Computed properties of RhAl3 (P4/nmm)

This crystal was modelled from AgAl3 (P4/nmm) by replacing Ag by Rh. Relaxed with r2SCAN (GPAW) in place of r2SCAN (our DFT code), this cell has proportions that differ by 6%, so its geometry is uncertain.

r2SCAN: meta-GGA DFT (our DFT code), gave the structure
PBEsol: plane-wave DFT (our DFT code), relaxed for itself
PET-OMat-S: machine-learned potential, relaxed for itself
rev-vdW-DF2: plane-wave DFT (VASP), relaxed for itself

Computing times, on virtual CPUs of a shared AMD EPYC server
Method | k-points | One run
r2SCAN (our DFT code) | 13×13×3 | 28 s on 1 CPU
r2SCAN (GPAW) | 13×13×3 | not given
PBEsol (our DFT code) | 13×13×3 | 17 s on 1 CPU
rev-vdW-DF2 (VASP) | 13×13×3 | not given
r2SCAN-L (VASP) | 13×13×3 | not given
MS2 (GPAW) | 13×13×3 | not given
HSE06 (our DFT code) | 11×11×3 | 38 s on 4 CPUs
PET-OMat-S | n/a | under 1 s on 1 CPU
PBEsol+DMFT (w2dynamics) | 12×12×2 | not given
One run is the wall time to compute the 8-atom cell from scratch, at fixed geometry with those k-points, plus any analysis of its bands, orbitals and charges, which differs between methods. DMFT's k-points and times are for primitive cells, which can have fewer atoms, and one run covers its bands and all the iterations of its loop.

The density of states is a broadened average over interpolated bands, and can be 20% or more from the value at the Fermi level itself.

The crystal is tetragonal (P4/nmm). Its primitive cell in fractional coordinates:
a, b, c = 2.905, 2.905, 14.101 Å; α, β, γ = 90°, 90°, 90°
Al 0.5 0 0.4271
Al 0 0.5 0.5729
Al 0.5 0 0.7154
Al 0 0.5 0.2846
Al 0.5 0 0.9323
Al 0 0.5 0.0677
Rh 0.5 0 0.1714
Rh 0 0.5 0.8286

Property | r2SCAN | PBEsol | PET-OMat-S | rev-vdW-DF2
Formation energy (eV/atom) | −0.531 | −0.498 | −0.504 | −0.490
Volume per atom (Å³) | 14.88 | 14.94 | 15.24 | 15.19
Bulk modulus (GPa) | n/a | 117 | 110 | n/a
Density of states at E_F (states/eV per atom) | 0.40 | 0.43 | n/a | 0.44
Shear modulus (GPa) | n/a | 49 | 27 | n/a
Debye temperature from elasticity (K) | n/a | 418 | 316 | n/a
Highest phonon at Γ (cm⁻¹) | n/a | 360 | 360 | n/a

It has no band gap in r2SCAN. It has none in HSE06 either. Dynamical mean-field theory (PBEsol+DMFT in w2dynamics; U = 4.5 eV and J = 0.67 eV on Rh d) describes the paramagnet at 600 K. Such results depend on U and J. The paramagnet is a Fermi liquid. It has a mass enhancement of 1.0 and no large unscreened d moment.

At 0 K, PBEsol finds an imaginary vibration in a supercell of 400 atoms, which may only come from too few k-points.